Relaxed structures: Al5P3Sb2

Biaxial strain was applied to Al5P3Sb2 in the (10-10) plane. Positive strain is tensile. Indices refer to the conventional cell of the ordered crystal (R3m). The atoms and the rest of the lattice relaxed, so that the only stress is the imposed one.

Al5P3Sb2 (R3m), relaxed in r2SCAN+D3(BJ):
{"group": "R3m", "cell": {"a": 4.046, "c": 49.826}, "sites": [["Al", "3a", 0, 0, 0.0002], ["Al", "3a", 0, 0, 0.1977], ["Al", "3a", 0, 0, 0.4077], ["Al", "3a", 0, 0, 0.5927], ["Al", "3a", 0, 0, 0.8026], ["P", "3a", 0, 0, 0.2452], ["P", "3a", 0, 0, 0.4551], ["P", "3a", 0, 0, 0.8501], ["Sb", "3a", 0, 0, 0.053], ["Sb", "3a", 0, 0, 0.6457]]}

Al5P3Sb2 (R3m), relaxed in HSE06:
{"group": "R3m", "cell": {"a": 4.06, "c": 50.002}, "sites": [["Al", "3a", 0, 0, 0.0002], ["Al", "3a", 0, 0, 0.1977], ["Al", "3a", 0, 0, 0.4076], ["Al", "3a", 0, 0, 0.5927], ["Al", "3a", 0, 0, 0.8026], ["P", "3a", 0, 0, 0.2452], ["P", "3a", 0, 0, 0.4551], ["P", "3a", 0, 0, 0.8501], ["Sb", "3a", 0, 0, 0.0531], ["Sb", "3a", 0, 0, 0.6458]]}

Al5P3Sb2 (R3m), relaxed in HISS+SOC:
{"group": "R3m", "cell": {"a": 4.045, "c": 49.845}, "sites": [["Al", "3a", 0, 0, 0.1974], ["Al", "3a", 0, 0, 0.4072], ["Al", "3a", 0, 0, 0.5924], ["Al", "3a", 0, 0, 0.8023], ["Al", "3a", 0, 0, 0.9998], ["P", "3a", 0, 0, 0.15], ["P", "3a", 0, 0, 0.545], ["P", "3a", 0, 0, 0.7548], ["Sb", "3a", 0, 0, 0.3542], ["Sb", "3a", 0, 0, 0.9469]]}

Al5P3Sb2 (R3m), -1.5% biaxial strain in the (10-10) plane, relaxed in r2SCAN:
{"group": "Cm", "cell": {"a": 7.11, "b": 4.004, "c": 16.619, "beta": 98.63}, "sites": [["Al", "2a", 0.0018, 0, 0.9997], ["Al", "2a", 0.0935, 0.5, 0.7772], ["Al", "2a", 0.1975, 0, 0.5926], ["Al", "2a", 0.303, 0.5, 0.4073], ["Al", "2a", 0.4085, 0, 0.2225], ["P", "2a", 0.0433, 0.5, 0.6342], ["P", "2a", 0.1489, 0, 0.4492], ["P", "2a", 0.2542, 0.5, 0.264], ["Sb", "2a", 0.3538, 0, 0.0627], ["Sb", "2a", 0.4456, 0.5, 0.8406]]}

Al5P3Sb2 (R3m), -1.5% biaxial strain in the (10-10) plane, relaxed in PBEsol:
{"group": "Cm", "cell": {"a": 7.099, "b": 3.993, "c": 16.578, "beta": 98.65}, "sites": [["Al", "2a", 0.0031, 0, 0.9997], ["Al", "2a", 0.0927, 0.5, 0.7763], ["Al", "2a", 0.1973, 0, 0.5924], ["Al", "2a", 0.3033, 0.5, 0.4078], ["Al", "2a", 0.4091, 0, 0.2236], ["P", "2a", 0.0424, 0.5, 0.6332], ["P", "2a", 0.1484, 0, 0.4488], ["P", "2a", 0.2542, 0.5, 0.2641], ["Sb", "2a", 0.3549, 0, 0.0635], ["Sb", "2a", 0.4446, 0.5, 0.8405]]}

Al5P3Sb2 (R3m), -1.5% biaxial strain in the (10-10) plane, relaxed in r2SCAN+D3(BJ):
{"group": "Cm", "cell": {"a": 7.078, "b": 3.985, "c": 16.544, "beta": 98.65}, "sites": [["Al", "2a", 0.002, 0, 0.9997], ["Al", "2a", 0.0933, 0.5, 0.777], ["Al", "2a", 0.1975, 0, 0.5926], ["Al", "2a", 0.3031, 0.5, 0.4074], ["Al", "2a", 0.4086, 0, 0.2227], ["P", "2a", 0.0431, 0.5, 0.6339], ["P", "2a", 0.1488, 0, 0.4491], ["P", "2a", 0.2541, 0.5, 0.2639], ["Sb", "2a", 0.354, 0, 0.0629], ["Sb", "2a", 0.4454, 0.5, 0.8406]]}

Al5P3Sb2 (R3m), -1.5% biaxial strain in the (10-10) plane, relaxed in HSE06:
{"group": "Cm", "cell": {"a": 7.103, "b": 3.999, "c": 16.604, "beta": 98.62}, "sites": [["Al", "2a", 0.002, 0, 0.9997], ["Al", "2a", 0.0934, 0.5, 0.7772], ["Al", "2a", 0.1975, 0, 0.5927], ["Al", "2a", 0.303, 0.5, 0.4074], ["Al", "2a", 0.4084, 0, 0.2226], ["P", "2a", 0.0433, 0.5, 0.6341], ["P", "2a", 0.1489, 0, 0.4492], ["P", "2a", 0.2541, 0.5, 0.264], ["Sb", "2a", 0.3539, 0, 0.0627], ["Sb", "2a", 0.4455, 0.5, 0.8405]]}

Al5P3Sb2 (R3m), -1.5% biaxial strain in the (10-10) plane, relaxed in HISS+SOC:
{"group": "Cm", "cell": {"a": 7.076, "b": 3.985, "c": 16.549, "beta": 98.61}, "sites": [["Al", "2a", 0.0916, 0.5, 0.7777], ["Al", "2a", 0.1971, 0, 0.5927], ["Al", "2a", 0.3025, 0.5, 0.4073], ["Al", "2a", 0.4065, 0, 0.2226], ["Al", "2a", 0.4982, 0.5, 0.0003], ["P", "2a", 0.2458, 0, 0.7361], ["P", "2a", 0.3511, 0.5, 0.5507], ["P", "2a", 0.4566, 0, 0.3656], ["Sb", "2a", 0.0544, 0, 0.1594], ["Sb", "2a", 0.1463, 0.5, 0.9375]]}

Al5P3Sb2 (R3m), -3% biaxial strain in the (10-10) plane, relaxed in r2SCAN:
{"group": "Cm", "cell": {"a": 7.185, "b": 3.943, "c": 16.395, "beta": 99.29}, "sites": [["Al", "2a", 0.0902, 0.5, 0.7767], ["Al", "2a", 0.1962, 0, 0.5922], ["Al", "2a", 0.3025, 0.5, 0.407], ["Al", "2a", 0.4057, 0, 0.2226], ["Al", "2a", 0.4957, 0.5, 0.9998], ["P", "2a", 0.2464, 0, 0.7365], ["P", "2a", 0.3522, 0.5, 0.5514], ["P", "2a", 0.4586, 0, 0.3666], ["Sb", "2a", 0.0561, 0, 0.1598], ["Sb", "2a", 0.1463, 0.5, 0.9374]]}

Al5P3Sb2 (R3m), -3% biaxial strain in the (10-10) plane, relaxed in PBEsol:
{"group": "Cm", "cell": {"a": 7.18, "b": 3.933, "c": 16.355, "beta": 99.32}, "sites": [["Al", "2a", 0.0068, 0, 0.0002], ["Al", "2a", 0.093, 0.5, 0.7761], ["Al", "2a", 0.1971, 0, 0.5926], ["Al", "2a", 0.3042, 0.5, 0.4086], ["Al", "2a", 0.411, 0, 0.2249], ["P", "2a", 0.0398, 0.5, 0.6321], ["P", "2a", 0.1469, 0, 0.448], ["P", "2a", 0.2536, 0.5, 0.2637], ["Sb", "2a", 0.3556, 0, 0.0636], ["Sb", "2a", 0.4419, 0.5, 0.8402]]}

Al5P3Sb2 (R3m), -3% biaxial strain in the (10-10) plane, relaxed in r2SCAN+D3(BJ):
{"group": "Cm", "cell": {"a": 7.155, "b": 3.925, "c": 16.321, "beta": 99.32}, "sites": [["Al", "2a", 0.0047, 0, 0.0002], ["Al", "2a", 0.094, 0.5, 0.7772], ["Al", "2a", 0.1975, 0, 0.593], ["Al", "2a", 0.3039, 0.5, 0.408], ["Al", "2a", 0.4101, 0, 0.2236], ["P", "2a", 0.041, 0.5, 0.6331], ["P", "2a", 0.1476, 0, 0.4485], ["P", "2a", 0.2535, 0.5, 0.2634], ["Sb", "2a", 0.354, 0, 0.0629], ["Sb", "2a", 0.4436, 0.5, 0.8403]]}

Al5P3Sb2 (R3m), -3% biaxial strain in the (10-10) plane, relaxed in HSE06:
{"group": "Cm", "cell": {"a": 7.178, "b": 3.938, "c": 16.379, "beta": 99.28}, "sites": [["Al", "2a", 0.0901, 0.5, 0.7768], ["Al", "2a", 0.1962, 0, 0.5921], ["Al", "2a", 0.3024, 0.5, 0.4069], ["Al", "2a", 0.4057, 0, 0.2226], ["Al", "2a", 0.4956, 0.5, 0.9998], ["P", "2a", 0.2464, 0, 0.7365], ["P", "2a", 0.3522, 0.5, 0.5514], ["P", "2a", 0.4587, 0, 0.3667], ["Sb", "2a", 0.0562, 0, 0.1598], ["Sb", "2a", 0.1463, 0.5, 0.9374]]}

Al5P3Sb2 (R3m), -3% biaxial strain in the (10-10) plane, relaxed in HISS+SOC:
{"group": "Cm", "cell": {"a": 7.15, "b": 3.924, "c": 16.325, "beta": 99.25}, "sites": [["Al", "2a", 0.0043, 0, 0.0002], ["Al", "2a", 0.0944, 0.5, 0.7777], ["Al", "2a", 0.1976, 0, 0.5931], ["Al", "2a", 0.3037, 0.5, 0.4077], ["Al", "2a", 0.4097, 0, 0.223], ["P", "2a", 0.0415, 0.5, 0.6336], ["P", "2a", 0.1478, 0, 0.4487], ["P", "2a", 0.2535, 0.5, 0.2634], ["Sb", "2a", 0.3536, 0, 0.0623], ["Sb", "2a", 0.4439, 0.5, 0.8403]]}

Al5P3Sb2 (R3m), -4.5% biaxial strain in the (10-10) plane, relaxed in r2SCAN:
{"group": "Cm", "cell": {"a": 7.267, "b": 3.882, "c": 16.17, "beta": 99.95}, "sites": [["Al", "2a", 0.0087, 0, 0.0007], ["Al", "2a", 0.0943, 0.5, 0.7769], ["Al", "2a", 0.1971, 0, 0.5931], ["Al", "2a", 0.3048, 0.5, 0.4088], ["Al", "2a", 0.4119, 0, 0.2251], ["P", "2a", 0.0385, 0.5, 0.632], ["P", "2a", 0.1461, 0, 0.4477], ["P", "2a", 0.253, 0.5, 0.2631], ["Sb", "2a", 0.3549, 0, 0.0629], ["Sb", "2a", 0.4408, 0.5, 0.8398]]}

Al5P3Sb2 (R3m), -4.5% biaxial strain in the (10-10) plane, relaxed in PBEsol:
{"group": "Cm", "cell": {"a": 7.276, "b": 3.872, "c": 16.133, "beta": 100.01}, "sites": [["Al", "2a", 0.0861, 0.5, 0.7723], ["Al", "2a", 0.1945, 0, 0.5901], ["Al", "2a", 0.3035, 0.5, 0.4076], ["Al", "2a", 0.4075, 0, 0.2251], ["Al", "2a", 0.4879, 0.5, 0.9992], ["P", "2a", 0.247, 0, 0.7365], ["P", "2a", 0.3553, 0.5, 0.5534], ["P", "2a", 0.4639, 0, 0.37], ["Sb", "2a", 0.0618, 0, 0.1603], ["Sb", "2a", 0.1424, 0.5, 0.9355]]}

Al5P3Sb2 (R3m), -4.5% biaxial strain in the (10-10) plane, relaxed in r2SCAN+D3(BJ):
{"group": "Cm", "cell": {"a": 7.238, "b": 3.864, "c": 16.098, "beta": 99.98}, "sites": [["Al", "2a", 0.0092, 0, 0.0008], ["Al", "2a", 0.0938, 0.5, 0.7767], ["Al", "2a", 0.1971, 0, 0.5931], ["Al", "2a", 0.305, 0.5, 0.4089], ["Al", "2a", 0.4124, 0, 0.2253], ["P", "2a", 0.038, 0.5, 0.6317], ["P", "2a", 0.1459, 0, 0.4475], ["P", "2a", 0.253, 0.5, 0.263], ["Sb", "2a", 0.3554, 0, 0.0632], ["Sb", "2a", 0.4402, 0.5, 0.8398]]}

Al5P3Sb2 (R3m), -4.5% biaxial strain in the (10-10) plane, relaxed in HSE06:
{"group": "Cm", "cell": {"a": 7.256, "b": 3.877, "c": 16.157, "beta": 99.97}, "sites": [["Al", "2a", 0.0064, 0, 0.0008], ["Al", "2a", 0.0954, 0.5, 0.7781], ["Al", "2a", 0.1976, 0, 0.5938], ["Al", "2a", 0.3047, 0.5, 0.4083], ["Al", "2a", 0.4112, 0, 0.2236], ["P", "2a", 0.0393, 0.5, 0.6327], ["P", "2a", 0.1468, 0, 0.4481], ["P", "2a", 0.2529, 0.5, 0.2628], ["Sb", "2a", 0.3532, 0, 0.0621], ["Sb", "2a", 0.4425, 0.5, 0.8398]]}

Al5P3Sb2 (R3m), -4.5% biaxial strain in the (10-10) plane, relaxed in HISS+SOC:
{"group": "Cm", "cell": {"a": 7.227, "b": 3.864, "c": 16.103, "beta": 99.94}, "sites": [["Al", "2a", 0.0062, 0, 0.0008], ["Al", "2a", 0.0955, 0.5, 0.7783], ["Al", "2a", 0.1977, 0, 0.5938], ["Al", "2a", 0.3046, 0.5, 0.4081], ["Al", "2a", 0.4109, 0, 0.2233], ["P", "2a", 0.0397, 0.5, 0.6331], ["P", "2a", 0.1469, 0, 0.4482], ["P", "2a", 0.2528, 0.5, 0.2627], ["Sb", "2a", 0.353, 0, 0.0619], ["Sb", "2a", 0.4426, 0.5, 0.8399]]}

Al5P3Sb2 (R3m), -4.5% biaxial strain in the (10-10) plane, other dimensions held, relaxed in r2SCAN:
{"group": "Cm", "cell": {"a": 7.04, "b": 3.882, "c": 16.103, "beta": 98.38}, "sites": [["Al", "2a", 0.0861, 0.5, 0.7751], ["Al", "2a", 0.1951, 0, 0.5915], ["Al", "2a", 0.3042, 0.5, 0.4074], ["Al", "2a", 0.4104, 0, 0.2241], ["Al", "2a", 0.4902, 0.5, 0.0001], ["P", "2a", 0.2443, 0, 0.7365], ["P", "2a", 0.3531, 0.5, 0.5521], ["P", "2a", 0.4622, 0, 0.368], ["Sb", "2a", 0.0622, 0, 0.1594], ["Sb", "2a", 0.1423, 0.5, 0.9359]]}

Al5P3Sb2 (R3m), -4.5% biaxial strain in the (10-10) plane, other dimensions held, relaxed in PBEsol:
{"group": "Cm", "cell": {"a": 7.022, "b": 3.872, "c": 16.062, "beta": 98.38}, "sites": [["Al", "2a", 0.0845, 0.5, 0.7726], ["Al", "2a", 0.1948, 0, 0.5905], ["Al", "2a", 0.3051, 0.5, 0.4081], ["Al", "2a", 0.4167, 0, 0.226], ["Al", "2a", 0.4824, 0.5, 0.0003], ["P", "2a", 0.244, 0, 0.736], ["P", "2a", 0.3543, 0.5, 0.553], ["P", "2a", 0.4643, 0, 0.3699], ["Sb", "2a", 0.0689, 0, 0.1593], ["Sb", "2a", 0.135, 0.5, 0.9343]]}

Al5P3Sb2 (R3m), -4.5% biaxial strain in the (10-10) plane, other dimensions held, relaxed in r2SCAN+D3(BJ):
{"group": "Cm", "cell": {"a": 7.008, "b": 3.864, "c": 16.029, "beta": 98.38}, "sites": [["Al", "2a", 0.0111, 0, 0.9999], ["Al", "2a", 0.0885, 0.5, 0.7757], ["Al", "2a", 0.1956, 0, 0.5926], ["Al", "2a", 0.305, 0.5, 0.4086], ["Al", "2a", 0.4144, 0, 0.2252], ["P", "2a", 0.0373, 0.5, 0.6317], ["P", "2a", 0.1467, 0, 0.4478], ["P", "2a", 0.2559, 0.5, 0.2635], ["Sb", "2a", 0.3589, 0, 0.0643], ["Sb", "2a", 0.4366, 0.5, 0.8407]]}

Al5P3Sb2 (R3m), -4.5% biaxial strain in the (10-10) plane, other dimensions held, relaxed in HSE06:
{"group": "Cm", "cell": {"a": 7.032, "b": 3.877, "c": 16.089, "beta": 98.38}, "sites": [["Al", "2a", 0.0074, 0, 0.0001], ["Al", "2a", 0.091, 0.5, 0.7769], ["Al", "2a", 0.1963, 0, 0.5932], ["Al", "2a", 0.3049, 0.5, 0.408], ["Al", "2a", 0.4134, 0, 0.2237], ["P", "2a", 0.0385, 0.5, 0.6326], ["P", "2a", 0.1474, 0, 0.4483], ["P", "2a", 0.2556, 0.5, 0.2633], ["Sb", "2a", 0.3558, 0, 0.0634], ["Sb", "2a", 0.4397, 0.5, 0.8406]]}

Al5P3Sb2 (R3m), -4.5% biaxial strain in the (10-10) plane, other dimensions held, relaxed in HISS+SOC:
{"group": "Cm", "cell": {"a": 7.008, "b": 3.864, "c": 16.036, "beta": 98.38}, "sites": [["Al", "2a", 0.0871, 0.5, 0.7766], ["Al", "2a", 0.1952, 0, 0.5921], ["Al", "2a", 0.3035, 0.5, 0.4068], ["Al", "2a", 0.4082, 0, 0.2228], ["Al", "2a", 0.4932, 0.5, 0.9999], ["P", "2a", 0.2447, 0, 0.7368], ["P", "2a", 0.3525, 0.5, 0.5516], ["P", "2a", 0.4611, 0, 0.3671], ["Sb", "2a", 0.0596, 0, 0.1594], ["Sb", "2a", 0.1448, 0.5, 0.9369]]}
